Relaxed structures: Ta3NbN4

In Ta3NbN4, every N atom was replaced by C or P. Each began in the structure of Ta3NbN4, and the atoms and the lattice relaxed within its symmetry.

Ta3NbC4 (Pmm2), held on the lattice of Ta3NbN4, relaxed in PBE (GPAW):
{"group": "Pmm2", "cell": {"a": 2.952, "b": 5.788, "c": 5.112}, "sites": [["C", "2g", 0, 0.2499, 0.3329], ["C", "2h", 0.5, 0.2501, 0.8338], ["Nb", "1d", 0.5, 0.5, 0.4996], ["Ta", "1a", 0, 0, 0.9999], ["Ta", "1b", 0, 0.5, 0.0003], ["Ta", "1c", 0.5, 0, 0.5001]]}
